Relaxed structures: RbICl

In RbICl, one Rb atom in 10 was replaced by Cs or Ba. All runs used one cell of 30 atoms, in which the atoms and the lattice relaxed.

RbICl (P-1), relaxed in HSE06:
{"group": "P-1", "cell": {"a": 4.7, "b": 4.702, "c": 11.911, "alpha": 78.72, "beta": 88.02, "gamma": 89.99}, "sites": [["Cl", "2i", 0.2573, 0.3133, 0.8719], ["I", "2i", 0.415, 0.4432, 0.6128], ["Rb", "2i", 0.2344, 0.1729, 0.1557]]}

RbICl (P-1), relaxed in r2SCAN+D3(BJ)-ATM:
{"group": "P-1", "cell": {"a": 4.567, "b": 4.597, "c": 11.731, "alpha": 78.75, "beta": 85.83, "gamma": 89.99}, "sites": [["Cl", "2i", 0.2654, 0.3095, 0.8803], ["I", "2i", 0.4131, 0.4408, 0.6179], ["Rb", "2i", 0.219, 0.1678, 0.165]]}

Cs substituting for Rb in RbICl (P-1), 1 in 10, relaxed in HSE06:
30
Lattice="4.7338 9.4421 0.0234 9.4451 -4.7286 0.0106 2.4084 -5.3117 -11.6988" pbc="T T T"
Cl 6.029 -6.545 -10.235
Cl 10.606 -6.441 -10.193
Cl 10.679 -1.764 -10.204
Cl 6.002 -1.699 -10.192
Cl 5.895 2.88 -10.225
Rb 13.007 -4.168 -9.87
Rb 8.303 -4.12 -9.876
Rb 13.053 0.541 -9.858
Rb 8.343 0.579 -9.872
Cs 3.586 -4.181 -9.685
I 10.671 -2.337 -7.155
I 5.923 2.367 -7.175
I 10.683 2.366 -7.165
I 10.592 -7.003 -7.139
I 5.998 -2.27 -7.135
I 5.952 -2.951 -4.494
I 10.652 -2.978 -4.503
I 10.638 1.742 -4.509
I 5.923 1.759 -4.516
I 5.905 6.496 -4.483
Rb 3.554 -1.172 -1.829
Rb 8.266 -1.183 -1.795
Rb 3.546 3.55 -1.799
Rb 8.276 3.54 -1.803
Rb 12.999 3.532 -1.806
Cl 10.629 -3.572 -1.492
Cl 10.622 1.147 -1.495
Cl 5.906 1.169 -1.499
Cl 5.924 5.88 -1.488
Cl 10.643 5.864 -1.48

Cs substituting for Rb in RbICl (P-1), 1 in 10, relaxed in PBEsol:
30
Lattice="4.6284 9.1882 0.1499 9.2368 -4.6022 -0.0457 2.3479 -5.3244 -11.4415" pbc="T T T"
Cl 5.894 -6.518 -10.097
Cl 10.365 -6.424 -10.048
Cl 14.994 -1.954 -10.011
Cl 10.434 -1.866 -9.993
Cl 5.854 -1.804 -9.986
Rb 8.107 -4.17 -9.544
Rb 12.708 -4.224 -9.534
Rb 8.152 0.406 -9.478
Rb 12.762 0.358 -9.455
Cs 3.499 -4.242 -9.381
I 10.348 -6.896 -7.098
I 10.43 -2.362 -7.049
I 5.863 -2.288 -7.034
I 5.787 2.216 -7.017
I 10.445 2.219 -7.001
I 10.414 -2.969 -4.342
I 5.823 -2.934 -4.338
I 5.79 1.644 -4.302
I 10.4 1.631 -4.29
I 5.768 6.258 -4.204
Rb 3.477 -1.136 -1.896
Rb 8.086 -1.147 -1.854
Rb 12.71 3.445 -1.805
Rb 3.469 3.46 -1.803
Rb 8.094 3.451 -1.802
Cl 10.396 -3.487 -1.418
Cl 5.778 1.129 -1.377
Cl 10.388 1.11 -1.366
Cl 5.792 5.714 -1.295
Cl 10.406 5.698 -1.281

Cs substituting for Rb in RbICl (P-1), 1 in 10, relaxed in r2SCAN:
30
Lattice="4.673 9.2862 0.1971 9.3271 -4.6518 -0.068 2.3704 -5.4358 -11.6942" pbc="T T T"
Cl 5.956 -6.671 -10.339
Cl 10.456 -6.568 -10.289
Cl 10.535 -1.965 -10.213
Cl 5.915 -1.895 -10.205
Cl 5.809 2.591 -10.161
Rb 12.827 -4.35 -9.771
Rb 8.182 -4.287 -9.782
Rb 8.234 0.336 -9.69
Rb 12.889 0.281 -9.666
Cs 3.532 -4.362 -9.607
I 10.45 -7.02 -7.243
I 5.919 -2.364 -7.156
I 10.531 -2.432 -7.181
I 5.837 2.19 -7.123
I 10.549 2.19 -7.106
I 5.877 -2.977 -4.454
I 10.516 -3.002 -4.468
I 10.503 1.641 -4.388
I 5.843 1.658 -4.402
I 5.829 6.318 -4.273
Rb 3.513 -1.125 -1.911
Rb 8.163 -1.137 -1.871
Rb 3.503 3.521 -1.795
Rb 8.173 3.51 -1.796
Rb 12.835 3.501 -1.797
Cl 10.498 -3.499 -1.459
Cl 10.488 1.146 -1.38
Cl 5.834 1.168 -1.391
Cl 5.852 5.801 -1.285
Cl 10.509 5.782 -1.271

Cs substituting for Rb in RbICl (P-1), 1 in 10, relaxed in r2SCAN+D3(BJ)-ATM:
30
Lattice="4.6026 9.165 0.4919 9.1889 -4.5916 -0.2137 2.3336 -5.732 -11.814" pbc="T T T"
Cl 10.292 -6.9 -10.508
Cl 10.376 -2.361 -10.282
Cl 5.828 -2.282 -10.277
Cl 5.725 2.137 -10.069
Cl 10.467 2.164 -10.051
Rb 8.052 -4.659 -9.827
Rb 12.631 -4.726 -9.815
Cs 3.477 -4.72 -9.678
Rb 12.698 -0.156 -9.568
Rb 8.114 -0.092 -9.584
I 10.305 -7.218 -7.477
I 10.368 -2.68 -7.269
I 5.818 -2.624 -7.245
I 5.737 1.867 -7.041
I 10.406 1.869 -7.024
I 10.356 -3.053 -4.517
I 5.781 -3.04 -4.5
I 5.748 1.534 -4.285
I 10.356 1.518 -4.27
I 5.751 6.139 -4.025
Rb 8.039 -1.054 -1.951
Rb 3.463 -1.043 -1.976
Rb 3.451 3.547 -1.725
Rb 8.051 3.534 -1.723
Rb 12.648 3.521 -1.713
Cl 5.751 -3.4 -1.519
Cl 10.343 -3.391 -1.515
Cl 5.746 1.215 -1.289
Cl 10.33 1.191 -1.276
Cl 5.767 5.788 -1.041

Ba substituting for Rb in RbICl (P-1), 1 in 10, spin-polarized, relaxed in HSE06:
30
Lattice="4.6482 9.2976 -0.2011 9.2764 -4.6578 0.1233 2.366 -4.946 -11.716" pbc="T T T"
Cl 10.486 -1.324 -10.801
Cl 6.005 3.401 -10.292
Cl 5.68 -1.507 -10.228
Cl 10.622 -6.204 -10.12
Cl 5.717 -5.879 -10.079
Rb 8.337 -3.675 -9.956
Rb 8.178 0.777 -10.028
Rb 12.686 0.895 -10.033
Rb 12.725 -3.57 -9.924
Ba 3.528 -3.707 -9.672
I 10.453 -2.075 -7.302
I 5.901 2.488 -7.211
I 10.478 2.572 -7.182
I 5.771 -2.163 -7.085
I 10.474 -6.902 -6.973
I 5.803 6.295 -4.68
I 5.848 1.675 -4.617
I 10.527 1.772 -4.583
I 5.753 -2.874 -4.454
I 10.429 -3.165 -4.314
Rb 8.128 3.521 -2.211
Rb 3.404 3.371 -2.009
Rb 12.821 3.603 -1.96
Rb 8.265 -1.212 -1.895
Rb 3.383 -1.087 -1.849
Cl 5.723 5.775 -1.732
Cl 10.433 5.88 -1.711
Cl 5.833 1.067 -1.637
Cl 10.528 1.182 -1.605
Cl 1.165 1.134 -0.885

Ba substituting for Rb in RbICl (P-1), 1 in 10, spin-polarized, relaxed in PBEsol:
30
Lattice="4.5364 9.038 0.075 9.0597 -4.5302 -0.0009 2.2968 -5.1486 -11.5504" pbc="T T T"
Cl 10.222 -1.704 -10.605
Cl 10.347 -6.414 -10.068
Cl 5.581 -6.111 -10.089
Cl 5.535 -1.848 -10.062
Cl 5.837 2.903 -10.028
Rb 8.111 -3.978 -9.709
Rb 12.427 -3.873 -9.689
Rb 7.999 0.331 -9.585
Rb 12.346 0.436 -9.585
Ba 3.426 -4.028 -9.42
I 10.198 -2.149 -7.262
I 10.213 -6.942 -7.052
I 5.766 2.216 -7.056
I 5.617 -2.319 -7.038
I 10.203 2.323 -7.024
I 5.725 1.531 -4.377
I 5.613 -2.889 -4.325
I 10.268 1.652 -4.341
I 5.644 6.005 -4.275
I 10.199 -3.16 -4.235
Rb 7.938 3.48 -2.137
Rb 8.074 -1.152 -1.93
Rb 3.275 -1.01 -1.93
Rb 3.335 3.303 -1.923
Rb 12.54 3.562 -1.888
Cl 5.64 -3.294 -1.455
Cl 5.71 1.055 -1.486
Cl 10.288 1.18 -1.458
Cl 5.581 5.626 -1.401
Cl 1.137 1.148 -0.788

Ba substituting for Rb in RbICl (P-1), 1 in 10, spin-polarized, relaxed in r2SCAN:
30
Lattice="4.5919 9.1493 -0.0063 9.169 -4.5854 0.0304 2.3345 -5.1115 -11.7307" pbc="T T T"
Cl 10.357 -1.612 -10.819
Cl 10.473 -6.377 -10.218
Cl 5.664 -6.078 -10.23
Cl 5.619 -1.751 -10.242
Cl 5.917 3.043 -10.245
Rb 8.224 -3.909 -9.908
Rb 12.587 -3.803 -9.897
Rb 8.104 0.453 -9.834
Rb 12.508 0.562 -9.835
Ba 3.479 -3.954 -9.613
I 10.34 -2.108 -7.366
I 5.83 2.281 -7.169
I 10.327 -6.952 -7.088
I 5.71 -2.277 -7.104
I 10.347 2.401 -7.139
I 5.785 1.562 -4.504
I 10.4 1.68 -4.474
I 5.689 -2.899 -4.407
I 5.715 6.104 -4.441
I 10.317 -3.173 -4.324
Rb 8.034 3.512 -2.199
Rb 3.377 3.341 -1.954
Rb 8.168 -1.166 -1.928
Rb 3.318 -1.031 -1.924
Rb 12.686 3.593 -1.93
Cl 5.708 -3.336 -1.468
Cl 5.775 1.069 -1.533
Cl 10.411 1.193 -1.51
Cl 5.651 5.696 -1.494
Cl 1.15 1.158 -0.826

Ba substituting for Rb in RbICl (P-1), 1 in 10, spin-polarized, relaxed in r2SCAN+D3(BJ)-ATM:
30
Lattice="4.5459 9.0499 0.0064 9.0685 -4.5317 0.0017 2.33 -5.0823 -11.6491" pbc="T T T"
Cl 10.271 -1.628 -10.767
Cl 10.374 -6.325 -10.186
Cl 5.638 -6.046 -10.195
Cl 5.591 -1.751 -10.194
Cl 5.875 2.971 -10.188
Rb 8.157 -3.894 -9.819
Rb 12.476 -3.794 -9.824
Rb 8.046 0.418 -9.739
Rb 12.4 0.524 -9.747
Ba 3.467 -3.944 -9.527
I 10.256 -2.037 -7.328
I 10.227 -6.878 -7.069
I 5.675 -2.247 -7.067
I 5.78 2.244 -7.131
I 10.254 2.38 -7.109
I 5.724 1.525 -4.467
I 5.634 -2.877 -4.373
I 10.292 1.654 -4.447
I 5.655 6.018 -4.385
I 10.202 -3.181 -4.332
Rb 7.946 3.477 -2.21
Rb 8.079 -1.149 -1.952
Rb 3.338 3.302 -1.965
Rb 3.277 -1.02 -1.932
Rb 12.546 3.561 -1.945
Cl 5.638 -3.3 -1.451
Cl 5.715 1.057 -1.507
Cl 10.296 1.182 -1.496
Cl 5.587 5.626 -1.454
Cl 1.135 1.15 -0.817
